Relaxed structures: NbTaTi2Si4

In NbTaTi2Si4, every Ta atom was replaced by V or Mo. Each began in the structure of NbTaTi2Si4, and the atoms and the lattice relaxed within its symmetry.

NbTaTi2Si4 (Pmm2), unstable to distortion according to a learned potential, relaxed in r2SCAN (VASP):
{"group": "Pmm2", "cell": {"a": 3.553, "b": 7.527, "c": 4.525}, "sites": [["Nb", "1a", 0, 0, 0.0304], ["Si", "2g", 0, 0.2506, 0.5488], ["Si", "2h", 0.5, 0.2504, 0.0882], ["Ta", "1b", 0, 0.5, 0.0286], ["Ti", "1c", 0.5, 0, 0.5375], ["Ti", "1d", 0.5, 0.5, 0.5354]]}

NbVTi2Si4 (Pmmm), relaxed in r2SCAN (VASP):
{"group": "Pmmm", "cell": {"a": 3.503, "b": 4.373, "c": 7.501}, "sites": [["Nb", "1e", 0, 0.5, 0], ["Si", "2q", 0, 0, 0.2545], ["Si", "2t", 0.5, 0.5, 0.2603], ["Ti", "1b", 0.5, 0, 0], ["Ti", "1d", 0.5, 0, 0.5], ["V", "1g", 0, 0.5, 0.5]]}

NbVTi2Si4 (Pmmm), relaxed in PBEsol (VASP):
{"group": "Pmmm", "cell": {"a": 3.476, "b": 4.322, "c": 7.504}, "sites": [["Nb", "1e", 0, 0.5, 0], ["Si", "2q", 0, 0, 0.2549], ["Si", "2t", 0.5, 0.5, 0.2604], ["Ti", "1b", 0.5, 0, 0], ["Ti", "1d", 0.5, 0, 0.5], ["V", "1g", 0, 0.5, 0.5]]}

NbMoTi2Si4 (Pmm2), relaxed in r2SCAN (VASP):
{"group": "Pmm2", "cell": {"a": 3.289, "b": 7.842, "c": 4.617}, "sites": [["Mo", "1b", 0, 0.5, 0.9958], ["Nb", "1a", 0, 0, 0.0004], ["Si", "2g", 0, 0.2501, 0.5844], ["Si", "2h", 0.5, 0.2556, 0.1156], ["Ti", "1c", 0.5, 0, 0.5022], ["Ti", "1d", 0.5, 0.5, 0.5077]]}

NbMoTi2Si4 (Pmm2), relaxed in PBEsol (VASP):
{"group": "Pmm2", "cell": {"a": 3.21, "b": 7.909, "c": 4.615}, "sites": [["Mo", "1b", 0, 0.5, 0.9889], ["Nb", "1a", 0, 0, 0.9951], ["Si", "2g", 0, 0.2499, 0.5961], ["Si", "2h", 0.5, 0.2562, 0.1175], ["Ti", "1c", 0.5, 0, 0.4952], ["Ti", "1d", 0.5, 0.5, 0.4997]]}
